Relaxed structures: PdNi2Zn3

The outermost plane of Ni on both faces of a (110) film of PdNi2Zn3 was replaced by Mn, Cu or Pt. The film has 24 atoms in its cell. They relaxed, at the in-plane lattice that an earlier step gave it.

A (110) film of PdNi2Zn3, about 8 Å thick, relaxed in PBEsol:
24
Lattice="9.6528 0 0 0 3.9001 0 0 0 18.8591" pbc="T T F"
Zn 1.767 0 6.421
Zn 7.886 0 6.421
Pd 0 1.95 6.441
Zn 4.826 0 6.491
Ni 3.325 1.95 6.7
Ni 6.328 1.95 6.7
Pd 0 0 8.409
Ni 3.24 0 8.441
Ni 6.413 0 8.441
Zn 1.697 1.95 8.456
Zn 4.826 1.95 8.547
Zn 7.956 1.95 8.456
Zn 4.826 0 10.312
Zn 1.697 0 10.403
Zn 7.956 0 10.403
Pd 0 1.95 10.45
Ni 3.24 1.95 10.418
Ni 6.413 1.95 10.418
Ni 3.325 0 12.159
Ni 6.328 0 12.159
Pd 0 0 12.418
Zn 1.767 1.95 12.438
Zn 4.826 1.95 12.368
Zn 7.886 1.95 12.438

A (110) film of PdNi2Zn3, about 8 Å thick, relaxed in r2SCAN:
24
Lattice="9.6528 0 0 0 3.9001 0 0 0 18.8591" pbc="T T F"
Zn 1.772 0 6.404
Zn 7.88 0 6.404
Pd 0 1.95 6.4
Zn 4.826 0 6.484
Ni 3.324 1.95 6.677
Ni 6.329 1.95 6.677
Pd 0 0 8.401
Ni 3.241 0 8.443
Ni 6.412 0 8.443
Zn 1.699 1.95 8.443
Zn 7.954 1.95 8.443
Zn 4.826 1.95 8.534
Zn 4.826 0 10.325
Zn 1.699 0 10.416
Zn 7.954 0 10.416
Ni 3.241 1.95 10.416
Ni 6.412 1.95 10.416
Pd 0 1.95 10.458
Ni 3.324 0 12.183
Ni 6.329 0 12.183
Zn 4.826 1.95 12.376
Pd 0 0 12.459
Zn 1.772 1.95 12.455
Zn 7.88 1.95 12.455

A (110) film of PdNi2Zn3, about 8 Å thick, with Mn for the outermost Ni, spin-polarized, relaxed in PBEsol:
24
Lattice="9.6528 0 0 0 3.9001 0 0 0 19.0175" pbc="T T F"
Zn 4.826 0 6.295
Zn 1.62 0 6.464
Zn 8.033 0 6.464
Pd 0 1.95 6.562
Mn 3.334 1.95 6.612
Mn 6.318 1.95 6.612
Ni 3.297 0 8.345
Ni 6.356 0 8.345
Pd 0 0 8.527
Zn 1.749 1.95 8.592
Zn 7.903 1.95 8.592
Zn 4.826 1.95 8.681
Zn 4.826 0 10.337
Zn 1.749 0 10.425
Zn 7.903 0 10.425
Pd 0 1.95 10.49
Ni 3.297 1.95 10.673
Ni 6.356 1.95 10.673
Mn 3.334 0 12.405
Mn 6.318 0 12.405
Pd 0 0 12.455
Zn 1.62 1.95 12.553
Zn 8.033 1.95 12.553
Zn 4.826 1.95 12.723

A (110) film of PdNi2Zn3, about 8 Å thick, with Mn for the outermost Ni, spin-polarized, relaxed in r2SCAN:
24
Lattice="9.6528 0 0 0 3.9001 0 0 0 19.0175" pbc="T T F"
Mn 3.284 1.95 6.334
Mn 6.368 1.95 6.334
Zn 1.586 0 6.504
Zn 8.067 0 6.504
Pd 0 1.95 6.49
Zn 4.826 0 6.603
Pd 0 0 8.547
Ni 3.244 0 8.503
Ni 6.408 0 8.503
Zn 1.744 1.95 8.511
Zn 7.908 1.95 8.511
Zn 4.826 1.95 8.558
Zn 1.744 0 10.507
Zn 4.826 0 10.46
Zn 7.908 0 10.507
Pd 0 1.95 10.471
Ni 3.244 1.95 10.514
Ni 6.408 1.95 10.514
Zn 4.826 1.95 12.414
Pd 0 0 12.528
Zn 1.586 1.95 12.514
Zn 8.067 1.95 12.514
Mn 3.284 0 12.684
Mn 6.368 0 12.684

A (110) film of PdNi2Zn3, about 8 Å thick, with Cu for the outermost Ni, relaxed in PBEsol:
24
Lattice="9.6528 0 0 0 3.9001 0 0 0 19.0175" pbc="T T F"
Zn 1.727 0 6.493
Zn 4.826 0 6.542
Zn 7.926 0 6.493
Pd 0 1.95 6.526
Cu 3.32 1.95 6.7
Cu 6.333 1.95 6.7
Pd 0 0 8.5
Ni 3.244 0 8.526
Ni 6.408 0 8.526
Zn 1.7 1.95 8.535
Zn 7.953 1.95 8.535
Zn 4.826 1.95 8.623
Zn 4.826 0 10.395
Zn 1.7 0 10.482
Zn 7.953 0 10.482
Pd 0 1.95 10.518
Ni 3.244 1.95 10.492
Ni 6.408 1.95 10.492
Cu 3.32 0 12.318
Cu 6.333 0 12.318
Pd 0 0 12.491
Zn 1.727 1.95 12.525
Zn 4.826 1.95 12.475
Zn 7.926 1.95 12.525

A (110) film of PdNi2Zn3, about 8 Å thick, with Cu for the outermost Ni, relaxed in r2SCAN:
24
Lattice="9.6528 0 0 0 3.9001 0 0 0 19.0175" pbc="T T F"
Zn 1.735 0 6.476
Zn 4.826 0 6.515
Zn 7.918 0 6.476
Pd 0 1.95 6.49
Cu 3.328 1.95 6.679
Cu 6.325 1.95 6.679
Pd 0 0 8.49
Ni 3.247 0 8.522
Ni 6.406 0 8.522
Zn 1.704 1.95 8.525
Zn 7.948 1.95 8.525
Zn 4.826 1.95 8.616
Zn 4.826 0 10.402
Zn 1.704 0 10.493
Zn 7.948 0 10.493
Pd 0 1.95 10.527
Ni 3.247 1.95 10.496
Ni 6.406 1.95 10.496
Cu 3.328 0 12.338
Cu 6.325 0 12.338
Pd 0 0 12.527
Zn 1.735 1.95 12.542
Zn 4.826 1.95 12.503
Zn 7.918 1.95 12.542

A (110) film of PdNi2Zn3, about 8 Å thick, with Pt for the outermost Ni, relaxed in PBEsol:
24
Lattice="9.6528 0 0 0 3.9001 0 0 0 19.0175" pbc="T T F"
Zn 4.826 0 6.197
Zn 1.673 0 6.354
Zn 7.98 0 6.354
Pd 0 1.95 6.507
Pt 3.295 1.95 6.614
Pt 6.358 1.95 6.614
Pd 0 0 8.474
Ni 3.24 0 8.503
Ni 6.413 0 8.503
Zn 1.692 1.95 8.565
Zn 4.826 1.95 8.645
Zn 7.961 1.95 8.565
Zn 4.826 0 10.372
Zn 1.692 0 10.452
Zn 7.961 0 10.452
Pd 0 1.95 10.543
Ni 3.24 1.95 10.514
Ni 6.413 1.95 10.514
Pt 3.295 0 12.403
Pt 6.358 0 12.403
Pd 0 0 12.51
Zn 1.673 1.95 12.663
Zn 7.98 1.95 12.663
Zn 4.826 1.95 12.82

A (110) film of PdNi2Zn3, about 8 Å thick, with Pt for the outermost Ni, relaxed in r2SCAN:
24
Lattice="9.6528 0 0 0 3.9001 0 0 0 19.0175" pbc="T T F"
Zn 4.826 0 6.04
Zn 1.694 0 6.338
Zn 7.958 0 6.338
Pd 0 1.95 6.463
Pt 3.325 1.95 6.59
Pt 6.328 1.95 6.59
Pd 0 0 8.464
Ni 3.231 0 8.514
Ni 6.422 0 8.514
Zn 1.694 1.95 8.545
Zn 7.958 1.95 8.545
Zn 4.826 1.95 8.643
Zn 4.826 0 10.375
Zn 1.694 0 10.473
Zn 7.958 0 10.473
Ni 3.231 1.95 10.503
Ni 6.422 1.95 10.503
Pd 0 1.95 10.554
Pt 3.325 0 12.428
Pt 6.328 0 12.428
Pd 0 0 12.555
Zn 1.694 1.95 12.679
Zn 7.958 1.95 12.679
Zn 4.826 1.95 12.977
